Computed properties of LaSc3S4 (Pm-3m)

LaSc3S4 was derived from ScS (Fm-3m) by replacing 25% of the Sc by La in an ordered pattern.

The geometry is from r2SCAN (our DFT code, 500 eV cutoff) under symmetry constraints. Values from the hybrid HSE06 (our DFT code) and PBEsol (our DFT code) follow a separate relaxation.

Computing times, on virtual CPUs of a shared AMD EPYC server
Method | k-points | One run
r2SCAN (our DFT code) | 8×8×8 | 31 s on 1 CPU
r2SCAN (GPAW) | 8×8×8 | not given
PBEsol (our DFT code) | 8×8×8 | 22 s on 1 CPU
r2SCAN-L (VASP) | 8×8×8 | not given
HSE06 (our DFT code) | 7×7×7 | 26 s on 6 CPUs
One run is the wall time to compute the 8-atom cell from scratch, at fixed geometry with those k-points, plus any analysis of its bands, orbitals and charges, which differs between methods.

The formation energy's elemental references include the S8 molecule. HSE06 tends to make a metal's bands too wide and its moments too large, so a GGA is often nearer to measurement. The density of states is a broadened average over interpolated bands, and can be 20% or more from the value at the Fermi level itself.

The crystal is cubic (Pm-3m). Its primitive cell in extended XYZ format, in Å:
8
Lattice="0 5.4445 0 0 0 5.4445 5.4445 0 0" pbc="T T T"
S 2.722 2.722 2.722
S 0 2.722 0
S 0 0 2.722
S 2.722 0 0
La 0 0 0
Sc 2.722 0 2.722
Sc 2.722 2.722 0
Sc 0 2.722 2.722

Formation energy (eV/atom): r2SCAN gives −2.059, HSE06 gives −1.950, PBEsol gives −1.919
Volume per atom (Å³): r2SCAN gives 20.17, HSE06 gives 19.85, PBEsol gives 19.42
Bulk modulus (GPa): HSE06 gives 98, PBEsol gives 99
Density of states within 0.4 eV of E_F (states/eV per atom): r2SCAN gives 0.62, HSE06 gives 0.48, PBEsol gives 0.61
Shear modulus (GPa): HSE06 gives 43, PBEsol gives 45
Debye temperature from elasticity (K): HSE06 gives 395, PBEsol gives 402

It has no band gap in r2SCAN, and the states at the Fermi level are mainly Sc d. It has none in HSE06 either.

At 0 K, r2SCAN finds no imaginary vibration at the zone centre. Its r2SCAN energy of mixing from ScS and LaS in the Fm-3m structure is +164 meV/atom.